Relaxed structures: SrPb3S4

A uniaxial stress strained SrPb3S4 along [1-100]. Positive strain is tensile. Indices refer to the conventional cell of the ordered crystal (R-3m). On the cubic axes of the simpler crystal in which Sr and Pb aren't told apart, [1-100] is of the type <211>. The atoms and the rest of the lattice relaxed, so that the only stress is the imposed one.

SrPb3S4 (R-3m), relaxed in r2SCAN (our DFT code):
{"group": "R-3m", "cell": {"a": 4.241, "c": 41.567}, "sites": [["Pb", "3b", 0, 0, 0.5], ["Pb", "6c", 0, 0, 0.2495], ["S", "6c", 0, 0, 0.1253], ["S", "6c", 0, 0, 0.3749], ["Sr", "3a", 0, 0, 0]]}

SrPb3S4 (R-3m), relaxed in PBEsol (our DFT code):
{"group": "R-3m", "cell": {"a": 4.191, "c": 41.084}, "sites": [["Pb", "3b", 0, 0, 0.5], ["Pb", "6c", 0, 0, 0.2495], ["S", "6c", 0, 0, 0.1253], ["S", "6c", 0, 0, 0.3749], ["Sr", "3a", 0, 0, 0]]}

SrPb3S4 (R-3m), relaxed in LDA (VASP):
{"group": "R-3m", "cell": {"a": 4.154, "c": 40.743}, "sites": [["Pb", "3b", 0, 0, 0.5], ["Pb", "6c", 0, 0, 0.2495], ["S", "6c", 0, 0, 0.1253], ["S", "6c", 0, 0, 0.3749], ["Sr", "3a", 0, 0, 0]]}

SrPb3S4 (R-3m), relaxed in r2SCAN+rVV10 (our DFT code):
{"group": "R-3m", "cell": {"a": 4.219, "c": 41.363}, "sites": [["Pb", "3b", 0, 0, 0.5], ["Pb", "6c", 0, 0, 0.2494], ["S", "6c", 0, 0, 0.1253], ["S", "6c", 0, 0, 0.3749], ["Sr", "3a", 0, 0, 0]]}

SrPb3S4 (R-3m), relaxed in mBEEF (VASP):
{"group": "R-3m", "cell": {"a": 4.256, "c": 41.64}, "sites": [["Pb", "3b", 0, 0, 0.5], ["Pb", "6c", 0, 0, 0.2493], ["S", "6c", 0, 0, 0.1254], ["S", "6c", 0, 0, 0.3751], ["Sr", "3a", 0, 0, 0]]}

SrPb3S4 (R-3m), relaxed in HSE06 (our DFT code):
{"group": "R-3m", "cell": {"a": 4.236, "c": 41.542}, "sites": [["Pb", "3b", 0, 0, 0.5], ["Pb", "6c", 0, 0, 0.2495], ["S", "6c", 0, 0, 0.1253], ["S", "6c", 0, 0, 0.375], ["Sr", "3a", 0, 0, 0]]}

SrPb3S4 (R-3m), -1% uniaxial strain along [1-100], relaxed in r2SCAN (our DFT code):
{"group": "C2/m", "cell": {"a": 7.272, "b": 4.251, "c": 14.107, "beta": 99.62}, "sites": [["Pb", "2d", 0, 0.5, 0.5], ["Pb", "4i", 0.2499, 0, 0.7484], ["S", "4i", 0.1251, 0.5, 0.8753], ["S", "4i", 0.1252, 0, 0.3759], ["Sr", "2a", 0, 0, 0]]}

SrPb3S4 (R-3m), -1% uniaxial strain along [1-100], relaxed in PBEsol (our DFT code):
{"group": "C2/m", "cell": {"a": 7.186, "b": 4.201, "c": 13.944, "beta": 99.59}, "sites": [["Pb", "2d", 0, 0.5, 0.5], ["Pb", "4i", 0.2499, 0, 0.7484], ["S", "4i", 0.1252, 0.5, 0.8754], ["S", "4i", 0.1252, 0, 0.3759], ["Sr", "2a", 0, 0, 0]]}

SrPb3S4 (R-3m), -1% uniaxial strain along [1-100], relaxed in r2SCAN+rVV10 (our DFT code):
{"group": "C2/m", "cell": {"a": 7.234, "b": 4.229, "c": 14.039, "beta": 99.59}, "sites": [["Pb", "2d", 0, 0.5, 0.5], ["Pb", "4i", 0.2499, 0, 0.7483], ["S", "4i", 0.1251, 0.5, 0.8753], ["S", "4i", 0.1253, 0, 0.376], ["Sr", "2a", 0, 0, 0]]}

SrPb3S4 (R-3m), -1% uniaxial strain along [1-100], relaxed in mBEEF (VASP):
{"group": "C2/m", "cell": {"a": 7.297, "b": 4.265, "c": 14.13, "beta": 99.68}, "sites": [["Pb", "2d", 0, 0.5, 0.5], ["Pb", "4i", 0.2495, 0, 0.7479], ["S", "4i", 0.1248, 0.5, 0.8746], ["S", "4i", 0.1254, 0, 0.3761], ["Sr", "2a", 0, 0, 0]]}

SrPb3S4 (R-3m), -1% uniaxial strain along [1-100], relaxed in HSE06 (our DFT code):
{"group": "C2/m", "cell": {"a": 7.263, "b": 4.246, "c": 14.097, "beta": 99.63}, "sites": [["Pb", "2d", 0, 0.5, 0.5], ["Pb", "4i", 0.25, 0, 0.7485], ["S", "4i", 0.1251, 0.5, 0.8752], ["S", "4i", 0.1252, 0, 0.3759], ["Sr", "2a", 0, 0, 0]]}

SrPb3S4 (R-3m), -0.5% uniaxial strain along [1-100], relaxed in r2SCAN (our DFT code):
{"group": "C2/m", "cell": {"a": 7.309, "b": 4.246, "c": 14.089, "beta": 99.82}, "sites": [["Pb", "2d", 0, 0.5, 0.5], ["Pb", "4i", 0.2497, 0, 0.7484], ["S", "4i", 0.1251, 0.5, 0.8753], ["S", "4i", 0.1253, 0, 0.3759], ["Sr", "2a", 0, 0, 0]]}

SrPb3S4 (R-3m), -0.5% uniaxial strain along [1-100], relaxed in PBEsol (our DFT code):
{"group": "C2/m", "cell": {"a": 7.222, "b": 4.196, "c": 13.926, "beta": 99.81}, "sites": [["Pb", "2d", 0, 0.5, 0.5], ["Pb", "4i", 0.2497, 0, 0.7484], ["S", "4i", 0.1252, 0.5, 0.8754], ["S", "4i", 0.1253, 0, 0.3759], ["Sr", "2a", 0, 0, 0]]}

SrPb3S4 (R-3m), -0.5% uniaxial strain along [1-100], relaxed in r2SCAN+rVV10 (our DFT code):
{"group": "C2/m", "cell": {"a": 7.271, "b": 4.224, "c": 14.02, "beta": 99.81}, "sites": [["Pb", "2d", 0, 0.5, 0.5], ["Pb", "4i", 0.2497, 0, 0.7483], ["S", "4i", 0.1251, 0.5, 0.8752], ["S", "4i", 0.1253, 0, 0.376], ["Sr", "2a", 0, 0, 0]]}

SrPb3S4 (R-3m), -0.5% uniaxial strain along [1-100], relaxed in mBEEF (VASP):
{"group": "C2/m", "cell": {"a": 7.334, "b": 4.26, "c": 14.113, "beta": 99.86}, "sites": [["Pb", "2d", 0, 0.5, 0.5], ["Pb", "4i", 0.2493, 0, 0.7479], ["S", "4i", 0.1248, 0.5, 0.8746], ["S", "4i", 0.1254, 0, 0.3761], ["Sr", "2a", 0, 0, 0]]}

SrPb3S4 (R-3m), -0.5% uniaxial strain along [1-100], relaxed in HSE06 (our DFT code):
{"group": "C2/m", "cell": {"a": 7.3, "b": 4.241, "c": 14.08, "beta": 99.82}, "sites": [["Pb", "2d", 0, 0.5, 0.5], ["Pb", "4i", 0.2497, 0, 0.7485], ["S", "4i", 0.1251, 0.5, 0.8751], ["S", "4i", 0.1253, 0, 0.3759], ["Sr", "2a", 0, 0, 0]]}

SrPb3S4 (R-3m), +0.5% uniaxial strain along [1-100], relaxed in r2SCAN (our DFT code):
{"group": "C2/m", "cell": {"a": 7.382, "b": 4.237, "c": 14.052, "beta": 100.21}, "sites": [["Pb", "2d", 0, 0.5, 0.5], ["Pb", "4i", 0.2492, 0, 0.7483], ["S", "4i", 0.1251, 0.5, 0.8753], ["S", "4i", 0.1253, 0, 0.3759], ["Sr", "2a", 0, 0, 0]]}

SrPb3S4 (R-3m), +0.5% uniaxial strain along [1-100], relaxed in PBEsol (our DFT code):
{"group": "C2/m", "cell": {"a": 7.295, "b": 4.186, "c": 13.888, "beta": 100.22}, "sites": [["Pb", "2d", 0, 0.5, 0.5], ["Pb", "4i", 0.2492, 0, 0.7483], ["S", "4i", 0.1251, 0.5, 0.8754], ["S", "4i", 0.1253, 0, 0.3759], ["Sr", "2a", 0, 0, 0]]}

SrPb3S4 (R-3m), +0.5% uniaxial strain along [1-100], relaxed in r2SCAN+rVV10 (our DFT code):
{"group": "C2/m", "cell": {"a": 7.344, "b": 4.214, "c": 13.982, "beta": 100.22}, "sites": [["Pb", "2d", 0, 0.5, 0.5], ["Pb", "4i", 0.2491, 0, 0.7482], ["S", "4i", 0.1251, 0.5, 0.8752], ["S", "4i", 0.1254, 0, 0.376], ["Sr", "2a", 0, 0, 0]]}

SrPb3S4 (R-3m), +0.5% uniaxial strain along [1-100], relaxed in mBEEF (VASP):
{"group": "C2/m", "cell": {"a": 7.408, "b": 4.251, "c": 14.078, "beta": 100.21}, "sites": [["Pb", "2d", 0, 0.5, 0.5], ["Pb", "4i", 0.2489, 0, 0.7478], ["S", "4i", 0.1249, 0.5, 0.8746], ["S", "4i", 0.1254, 0, 0.3761], ["Sr", "2a", 0, 0, 0]]}

SrPb3S4 (R-3m), +0.5% uniaxial strain along [1-100], relaxed in HSE06 (our DFT code):
{"group": "C2/m", "cell": {"a": 7.373, "b": 4.231, "c": 14.044, "beta": 100.2}, "sites": [["Pb", "2d", 0, 0.5, 0.5], ["Pb", "4i", 0.2492, 0, 0.7484], ["S", "4i", 0.125, 0.5, 0.8751], ["S", "4i", 0.1253, 0, 0.3759], ["Sr", "2a", 0, 0, 0]]}

SrPb3S4 (R-3m), +1% uniaxial strain along [1-100], relaxed in r2SCAN (our DFT code):
{"group": "C2/m", "cell": {"a": 7.419, "b": 4.232, "c": 14.032, "beta": 100.4}, "sites": [["Pb", "2d", 0, 0.5, 0.5], ["Pb", "4i", 0.2489, 0, 0.7483], ["S", "4i", 0.1251, 0.5, 0.8753], ["S", "4i", 0.1254, 0, 0.3759], ["Sr", "2a", 0, 0, 0]]}

SrPb3S4 (R-3m), +1% uniaxial strain along [1-100], relaxed in PBEsol (our DFT code):
{"group": "C2/m", "cell": {"a": 7.331, "b": 4.181, "c": 13.868, "beta": 100.42}, "sites": [["Pb", "2d", 0, 0.5, 0.5], ["Pb", "4i", 0.249, 0, 0.7483], ["S", "4i", 0.1251, 0.5, 0.8754], ["S", "4i", 0.1254, 0, 0.3759], ["Sr", "2a", 0, 0, 0]]}

SrPb3S4 (R-3m), +1% uniaxial strain along [1-100], relaxed in LDA (VASP):
{"group": "C2/m", "cell": {"a": 7.267, "b": 4.145, "c": 13.75, "beta": 100.44}, "sites": [["Pb", "2d", 0, 0.5, 0.5], ["Pb", "4i", 0.249, 0, 0.7483], ["S", "4i", 0.1251, 0.5, 0.8754], ["S", "4i", 0.1254, 0, 0.3759], ["Sr", "2a", 0, 0, 0]]}

SrPb3S4 (R-3m), +1% uniaxial strain along [1-100], relaxed in r2SCAN+rVV10 (our DFT code):
{"group": "C2/m", "cell": {"a": 7.38, "b": 4.21, "c": 13.962, "beta": 100.42}, "sites": [["Pb", "2d", 0, 0.5, 0.5], ["Pb", "4i", 0.2488, 0, 0.7482], ["S", "4i", 0.125, 0.5, 0.8752], ["S", "4i", 0.1254, 0, 0.376], ["Sr", "2a", 0, 0, 0]]}

SrPb3S4 (R-3m), +1% uniaxial strain along [1-100], relaxed in mBEEF (VASP):
{"group": "C2/m", "cell": {"a": 7.445, "b": 4.247, "c": 14.06, "beta": 100.37}, "sites": [["Pb", "2d", 0, 0.5, 0.5], ["Pb", "4i", 0.2486, 0, 0.7478], ["S", "4i", 0.1249, 0.5, 0.8745], ["S", "4i", 0.1254, 0, 0.3761], ["Sr", "2a", 0, 0, 0]]}

SrPb3S4 (R-3m), +1% uniaxial strain along [1-100], relaxed in HSE06 (our DFT code):
{"group": "C2/m", "cell": {"a": 7.41, "b": 4.227, "c": 14.025, "beta": 100.37}, "sites": [["Pb", "2d", 0, 0.5, 0.5], ["Pb", "4i", 0.2489, 0, 0.7484], ["S", "4i", 0.125, 0.5, 0.8751], ["S", "4i", 0.1253, 0, 0.3759], ["Sr", "2a", 0, 0, 0]]}

SrPb3S4 (R-3m), +1% uniaxial strain along [1-100], other dimensions held, relaxed in r2SCAN (our DFT code):
{"group": "C2/m", "cell": {"a": 7.419, "b": 4.241, "c": 14.076, "beta": 100.12}, "sites": [["Pb", "2d", 0, 0.5, 0.5], ["Pb", "4i", 0.2489, 0, 0.7483], ["S", "4i", 0.1251, 0.5, 0.8753], ["S", "4i", 0.1254, 0, 0.3759], ["Sr", "2a", 0, 0, 0]]}

SrPb3S4 (R-3m), +1% uniaxial strain along [1-100], other dimensions held, relaxed in PBEsol (our DFT code):
{"group": "C2/m", "cell": {"a": 7.331, "b": 4.191, "c": 13.911, "beta": 100.12}, "sites": [["Pb", "2d", 0, 0.5, 0.5], ["Pb", "4i", 0.249, 0, 0.7483], ["S", "4i", 0.125, 0.5, 0.8754], ["S", "4i", 0.1254, 0, 0.3759], ["Sr", "2a", 0, 0, 0]]}

SrPb3S4 (R-3m), +1% uniaxial strain along [1-100], other dimensions held, relaxed in r2SCAN+rVV10 (our DFT code):
{"group": "C2/m", "cell": {"a": 7.38, "b": 4.219, "c": 14.005, "beta": 100.12}, "sites": [["Pb", "2d", 0, 0.5, 0.5], ["Pb", "4i", 0.2488, 0, 0.7482], ["S", "4i", 0.125, 0.5, 0.8752], ["S", "4i", 0.1254, 0, 0.376], ["Sr", "2a", 0, 0, 0]]}

SrPb3S4 (R-3m), +1% uniaxial strain along [1-100], other dimensions held, relaxed in mBEEF (VASP):
{"group": "C2/m", "cell": {"a": 7.445, "b": 4.256, "c": 14.101, "beta": 100.14}, "sites": [["Pb", "2d", 0, 0.5, 0.5], ["Pb", "4i", 0.2486, 0, 0.7479], ["S", "4i", 0.1249, 0.5, 0.8746], ["S", "4i", 0.1254, 0, 0.376], ["Sr", "2a", 0, 0, 0]]}

SrPb3S4 (R-3m), +1% uniaxial strain along [1-100], other dimensions held, relaxed in HSE06 (our DFT code):
{"group": "C2/m", "cell": {"a": 7.41, "b": 4.236, "c": 14.067, "beta": 100.11}, "sites": [["Pb", "2d", 0, 0.5, 0.5], ["Pb", "4i", 0.2488, 0, 0.7484], ["S", "4i", 0.125, 0.5, 0.8751], ["S", "4i", 0.1254, 0, 0.3759], ["Sr", "2a", 0, 0, 0]]}
